Computed properties of TaNb3W2Mo2 (I4mm)

This crystal was modelled from Ta2WMo (P4/mmm) by replacing 75% of the Ta by Nb in an ordered pattern.

How was it computed?
We optimised the atoms and lattice with plane-wave r2SCAN, keeping the symmetry. For comparison we relaxed it with the hybrid HSE06, PBEsol and the machine-learned potential MACE-MPA-0.

Computing times, on virtual CPUs of a shared AMD EPYC server
Method | k-points | One run
r2SCAN | 9×9×9 | 1.8 min on 1 CPU
PBEsol | 9×9×9 | 66 s on 1 CPU
HSE06 | 7×7×7 | 64 s on 8 CPUs
MACE-MPA-0 | n/a | under 1 s on 1 CPU
One run is the wall time to compute the 8-atom cell from scratch, at fixed geometry with those k-points, plus any analysis of its bands, orbitals and charges, which differs between methods.

HSE06 tends to make a metal's bands too wide and its moments too large, so a GGA is often nearer to measurement. The density of states is a broadened average over interpolated bands, and can be 20% or more from the value at the Fermi level itself.

Where are the atoms?
The crystal is tetragonal (I4mm). Its primitive cell in extended XYZ format, in Å:
8
Lattice="-3.2213 3.2213 0 -3.2213 -3.2213 0 3.2213 0 6.4474" pbc="T T T"
Mo -1.611 -1.611 3.222
Mo -1.611 1.611 3.222
Nb 0 0 1.611
Nb -3.221 0 1.628
Nb 0 0 4.828
Ta -3.221 0 4.829
W -1.611 -1.611 0.001
W -1.611 1.611 0.001

What does the calculation predict?
Property | r2SCAN | HSE06 | PBEsol | MACE-MPA-0
Formation energy (eV/atom) | −0.102 | −0.107 | −0.104 | −0.096
Volume per atom (Å³) | 16.73 | 16.55 | 16.39 | 17.00
Bulk modulus (GPa) | n/a | 247 | 245 | 269
Density of states within 0.4 eV of E_F (states/eV per atom) | 0.70 | 0.61 | 0.68 | n/a
Shear modulus (GPa) | n/a | 67 | 90 | 80
Debye temperature from elasticity (K) | n/a | 301 | 348 | 330

It has no band gap in r2SCAN, and the states at the Fermi level are mainly Nb d, W d and Mo d. It has none in HSE06 either.

What is known of its stability?
At 0 K, r2SCAN finds no imaginary vibration at the zone centre.